Relaxed structures: In8PAs6Sb

One point defect at a time was put into In8PAs6Sb: As vacancy (site 2 of 6); Sb-on-As antisite (site 5 of 6); In vacancy (site 3 of 8). The perfect cell has 32 atoms. Its lattice was held, and the atoms relaxed.

A neutral As vacancy (site 2 of 6) in In8PAs6Sb (Cm), 32-atom cell, relaxed in r2SCAN:
31
Lattice="0 -8.6669 0 1.911 4.3335 -7.2536 12.8222 2.1667 7.254" pbc="T T T"
Sb 2.417 -2.18 -6.17
Sb 2.51 2.163 -5.804
In 5.119 -2.173 -5.202
In 5.216 2.172 -5.089
As 5.675 -4.296 -3.679
As 5.625 -0.035 -3.675
In 8.188 -0.009 -2.956
In 8.263 4.364 -2.952
As 1.416 -4.42 -2.219
As 1.426 0.038 -2.216
In 4.044 -4.356 -1.551
In 4.042 0.014 -1.524
P 8.398 -4.321 -0.362
P 8.332 0.003 -0.328
As 4.725 -6.495 -0.112
As 4.665 -2.179 -0.112
In 10.913 4.341 0.222
In 7.248 -2.194 0.622
In 7.292 2.209 0.643
In 10.641 0.003 0.711
As 11.497 2.229 1.741
As 11.483 -2.224 1.755
In 14.059 -2.093 2.439
In 14.073 2.078 2.436
As 7.584 -6.449 3.334
As 7.515 -2.19 3.317
In 10.133 -2.32 4.083
In 10.214 2.367 4.104
As 10.562 0.007 5.337
In 12.527 -4.367 5.541
In 13.153 -0.023 5.941

A neutral As vacancy (site 2 of 6) in In8PAs6Sb (Cm), 32-atom cell, relaxed in PBEsol (doubtful: it relaxed to a cell whose proportions differ from the given one's by over 8%):
31
Lattice="0 -8.6348 0 1.9026 4.3174 -7.223 12.761 2.1587 7.2221" pbc="T T T"
Sb 2.408 -2.173 -6.171
Sb 2.501 2.164 -5.791
In 5.108 -2.167 -5.196
In 5.2 2.167 -5.074
As 5.65 -4.277 -3.666
As 5.588 -0.038 -3.666
In 8.147 -0.011 -2.947
In 8.237 4.343 -2.941
As 1.392 -4.439 -2.161
As 1.395 0.093 -2.166
In 4.023 -4.337 -1.546
In 4.015 0.015 -1.518
P 8.37 -4.306 -0.362
P 8.309 -0.001 -0.335
As 4.722 -6.469 -0.125
As 4.655 -2.169 -0.118
In 10.881 4.329 0.218
In 7.235 -2.184 0.62
In 7.284 2.195 0.639
In 10.642 0.001 0.653
As 11.452 2.222 1.731
As 11.427 -2.217 1.76
In 13.981 -2.073 2.469
In 14.005 2.063 2.459
As 7.554 -6.428 3.317
As 7.491 -2.188 3.304
In 10.095 -2.338 4.096
In 10.168 2.352 4.086
As 10.505 0.003 5.294
In 12.3 -4.339 5.507
In 13.085 -0.014 5.891

A neutral Sb-on-As antisite (site 5 of 6) in In8PAs6Sb (Cm), 32-atom cell, relaxed in r2SCAN:
32
Lattice="0 -8.6669 0 1.911 4.3335 -7.2536 12.8222 2.1667 7.254" pbc="T T T"
Sb 2.491 -2.169 -5.806
Sb 2.473 2.169 -5.796
In 5.206 -2.167 -5.102
In 5.154 2.168 -5.001
As 5.656 -4.323 -3.637
As 5.659 -0.009 -3.64
In 8.211 0.003 -2.942
In 8.207 4.33 -2.94
As 1.444 -4.353 -2.214
As 1.459 0.019 -2.205
In 4.02 -4.414 -1.575
In 4.035 0.08 -1.57
P 8.443 -4.352 -0.367
P 8.43 0.017 -0.368
As 4.69 -6.497 -0.1
Sb 4.699 -2.17 -0.093
In 10.919 0.013 0.274
In 10.937 4.321 0.272
In 7.41 -2.17 0.59
In 7.28 2.169 0.551
As 11.399 -2.163 1.71
As 11.421 2.164 1.726
In 13.921 -2.163 2.454
In 13.941 2.163 2.466
As 7.392 -6.502 3.231
As 7.432 -2.165 3.261
In 9.973 -2.159 3.938
In 9.942 2.16 3.914
As 10.496 -4.342 5.336
As 10.537 0.009 5.344
In 13.058 -4.338 5.954
In 13.117 0.002 5.956

A neutral Sb-on-As antisite (site 5 of 6) in In8PAs6Sb (Cm), 32-atom cell, relaxed in PBEsol (doubtful: it relaxed to a cell whose proportions differ from the given one's by over 8%):
32
Lattice="0 -8.6348 0 1.9026 4.3174 -7.223 12.761 2.1587 7.2221" pbc="T T T"
Sb 2.485 -2.163 -5.78
Sb 2.469 2.161 -5.768
In 5.189 -2.159 -5.082
In 5.141 2.161 -4.981
As 5.629 -4.305 -3.62
As 5.633 -0.01 -3.624
In 8.175 0.003 -2.924
In 8.169 4.314 -2.922
As 1.432 -4.339 -2.205
As 1.45 0.02 -2.195
In 3.995 -4.399 -1.571
In 4.014 0.082 -1.564
P 8.405 -4.336 -0.363
P 8.389 0.018 -0.364
As 4.671 -6.471 -0.103
Sb 4.679 -2.163 -0.099
In 10.867 0.015 0.27
In 10.888 4.304 0.267
In 7.25 2.162 0.546
In 7.379 -2.162 0.584
As 11.34 -2.155 1.699
As 11.366 2.156 1.717
In 13.851 -2.156 2.44
In 13.876 2.154 2.454
As 7.35 -6.479 3.215
As 7.391 -2.156 3.245
In 9.923 -2.15 3.921
In 9.891 2.151 3.895
As 10.442 -4.326 5.309
As 10.489 0.01 5.319
In 12.992 -4.322 5.931
In 13.057 0.003 5.933

A neutral In vacancy (site 3 of 8) in In8PAs6Sb (Cm), 32-atom cell, relaxed in r2SCAN:
31
Lattice="0 -8.6669 0 1.911 4.3335 -7.2536 12.8222 2.1667 7.254" pbc="T T T"
Sb 2.487 -2.172 -5.805
Sb 2.5 2.171 -5.828
In 5.235 -2.169 -5.083
In 5.233 2.163 -5.092
As 5.676 -4.339 -3.633
As 5.688 0 -3.636
In 8.279 -0.001 -2.92
In 8.258 4.333 -2.855
As 1.472 -4.337 -2.209
As 1.479 0.005 -2.206
In 4.072 -4.337 -1.512
In 4.084 0.001 -1.512
P 8.519 -4.333 -0.315
P 8.415 0.001 -0.34
As 4.702 -6.497 -0.092
As 4.704 -2.172 -0.099
In 10.936 0.006 0.374
In 7.339 -2.216 0.552
In 7.339 2.217 0.554
As 11.351 -2.335 1.604
As 11.36 2.352 1.598
In 13.812 -2.168 2.442
In 13.822 2.167 2.443
As 7.434 -6.516 3.247
As 7.43 -2.153 3.245
In 10.021 -2.114 3.902
In 10.028 2.108 3.896
As 10.455 -4.336 5.335
As 10.399 -0.001 5.484
In 13.028 -4.333 5.923
In 12.988 0.003 5.878

A neutral In vacancy (site 3 of 8) in In8PAs6Sb (Cm), 32-atom cell, relaxed in PBEsol (doubtful: it relaxed to a cell whose proportions differ from the given one's by over 8%):
31
Lattice="0 -8.6348 0 1.9026 4.3174 -7.223 12.761 2.1587 7.2221" pbc="T T T"
Sb 2.47 -2.164 -5.778
Sb 2.497 2.163 -5.802
In 5.214 -2.162 -5.063
In 5.225 2.154 -5.069
As 5.657 -4.323 -3.611
As 5.672 -0.002 -3.617
In 8.261 -0.001 -2.9
In 8.228 4.317 -2.817
As 1.447 -4.316 -2.205
As 1.462 0.001 -2.199
In 4.04 -4.32 -1.51
In 4.062 0 -1.506
P 8.573 -4.319 -0.287
P 8.382 0.002 -0.331
As 4.687 -6.471 -0.097
As 4.694 -2.167 -0.103
In 10.893 0.006 0.4
In 7.325 -2.225 0.539
In 7.32 2.225 0.542
As 11.268 -2.395 1.548
As 11.278 2.406 1.547
In 13.715 -2.166 2.419
In 13.728 2.163 2.423
As 7.405 -6.496 3.231
As 7.403 -2.139 3.23
In 9.996 -2.081 3.876
In 10.001 2.083 3.872
As 10.385 -4.317 5.307
As 10.292 0.003 5.523
In 12.949 -4.319 5.893
In 12.892 0.004 5.85
